Computed properties of Hf3TiC2N2 (Pmm2)

Hf3TiC2N2 was built from Hf3ZrC2N2 (Pmm2; itself made from HfN by substitution) by replacing Zr by Ti.

We optimised the atoms and lattice with plane-wave r2SCAN in our DFT code, keeping the symmetry. For comparison we relaxed it with PBEsol (our DFT code).

Computing times, on virtual CPUs of a shared AMD EPYC server
Method | k-points | One run
r2SCAN (our DFT code) | 11×8×6 | 1.9 min on 1 CPU
PBEsol (our DFT code) | 11×8×6 | 75 s on 1 CPU
r2SCAN+rVV10 (VASP) | 11×8×6 | not given
HSE06 (our DFT code) | 9×7×5 | 91 s on 4 CPUs
PBEsol+DMFT (w2dynamics) | 12×8×6 | not given
One run is the wall time to compute the 8-atom cell from scratch, at fixed geometry with those k-points, plus any analysis of its bands, orbitals and charges, which differs between methods. DMFT's k-points and times are for primitive cells, which can have fewer atoms, and one run covers its bands and all the iterations of its loop.

The formation energy's elemental references include diamond-cubic C. The resistivity is only the part that phonons cause in a perfect, ordered crystal, by the Boltzmann equation with harmonic phonons and no thermal expansion. In tests, half of 74 compounds measured 1.1 to 2 times r2SCAN's value, or 1.2 to 2.1 times PBEsol's, in part from their defects. A quarter measured more, carbides often several times as much, and a few about a third less than was computed. Spin-orbit coupling is left out, and can matter with Hf: in tests with Ta, W, Re, Ir and Pt, leaving it out put the resistivity 4 to 36% low. The mean over directions is the inverse of the mean conductivity, and is near a polycrystal's value.

data_Hf3TiC2N2
_symmetry_space_group_name_H-M 'Pmm2'
_symmetry_Int_Tables_number 25
_cell_length_a 3.209
_cell_length_b 4.492
_cell_length_c 6.424
_cell_angle_alpha 90
_cell_angle_beta 90
_cell_angle_gamma 90
loop_
_atom_site_label
_atom_site_fract_x
_atom_site_fract_y
_atom_site_fract_z
C1 0.5 0 0.2526
C2 0 0.5 0.0033
N1 0 0.5 0.5013
N2 0.5 0 0.7458
Ti1 0.5 0.5 0.2424
Hf1 0 0 0.0077
Hf2 0.5 0.5 0.7558
Hf3 0 0 0.4911

Method | Formation energy (eV/atom) | Volume per atom (Å³) | Resistivity from phonons at 300 K (mean over directions), in μΩ cm | Bulk modulus (GPa)
r2SCAN | −1.553 | 11.58 | 13.8 | n/a
PBEsol | −1.465 | 11.35 | 12.5 | 262

It has no band gap in r2SCAN, and the states at the Fermi level are mainly Hf d and Ti d. It has none in HSE06 either. Dynamical mean-field theory (PBEsol+DMFT in w2dynamics; U = 4.6 eV and J = 0.57 eV on Ti d; a static U of 6 eV on N p) describes the paramagnet at 600 K. Such results depend on U and J, and some true Mott insulators stay metals. The paramagnet is a Fermi liquid. It has a mass enhancement of 1.1 and no large unscreened d moment.

At 0 K, r2SCAN finds no imaginary vibration in a supercell of 192 atoms.